Relaxed structures: InGaAlSb3

One point defect at a time was put into InGaAlSb3: Ga-on-Al antisite; Ga vacancy; In vacancy. The perfect cell has 24 atoms. Its lattice was held, and the atoms relaxed.

A neutral Ga-on-Al antisite in InGaAlSb3 (P3m1), 24-atom cell, relaxed in PBEsol (VASP):
{"group": "P3m1", "cell": {"a": 8.861, "c": 10.879}, "sites": [["Al", "3d", 0.5, 0.0001, 0.3272], ["Ga", "1a", 0, 0, 0.3271], ["Ga", "1c", "2/3", "1/3", 0.0045], ["Ga", "3d", 0.1663, 0.3326, 0.0047], ["In", "1b", "1/3", "2/3", 0.6706], ["In", "3d", 0.3331, 0.1666, 0.6691], ["Sb", "1a", 0, 0, 0.5706], ["Sb", "1b", "1/3", "2/3", 0.9291], ["Sb", "1c", "2/3", "1/3", 0.2491], ["Sb", "3d", 0.0003, 0.5002, 0.5718], ["Sb", "3d", 0.166, 0.3319, 0.2492], ["Sb", "3d", 0.3333, 0.1666, 0.9276]]}

A neutral Ga vacancy in InGaAlSb3 (P3m1), 24-atom cell, relaxed in PBEsol (VASP):
{"group": "P3m1", "cell": {"a": 8.861, "c": 10.879}, "sites": [["Al", "1b", "1/3", "2/3", 0.3279], ["Al", "3d", 0.3219, 0.161, 0.32], ["Ga", "3d", 0.0077, 0.5039, 0.0001], ["In", "1c", "2/3", "1/3", 0.6663], ["In", "3d", 0.1658, 0.3315, 0.682], ["Sb", "1a", 0, 0, 0.2139], ["Sb", "1b", "1/3", "2/3", 0.5774], ["Sb", "1c", "2/3", "1/3", 0.9285], ["Sb", "3d", 0.1526, 0.3051, 0.9414], ["Sb", "3d", 0.3269, 0.1635, 0.569], ["Sb", "3d", 0.5007, 0.0014, 0.2481]]}

A neutral In vacancy in InGaAlSb3 (P3m1), 24-atom cell, relaxed in PBEsol (VASP):
{"group": "P3m1", "cell": {"a": 8.861, "c": 10.879}, "sites": [["Al", "1c", "2/3", "1/3", 0.3215], ["Al", "3d", 0.1643, 0.3285, 0.3387], ["Ga", "1b", "1/3", "2/3", 0.0109], ["Ga", "3d", 0.3219, 0.161, 0.9964], ["In", "3d", 0.0143, 0.5072, 0.6615], ["Sb", "1a", 0, 0, 0.8955], ["Sb", "1b", "1/3", "2/3", 0.2622], ["Sb", "1c", "2/3", "1/3", 0.5708], ["Sb", "3d", 0.0001, 0.5001, 0.9261], ["Sb", "3d", 0.1358, 0.2717, 0.5871], ["Sb", "3d", 0.3286, 0.1643, 0.2466]]}
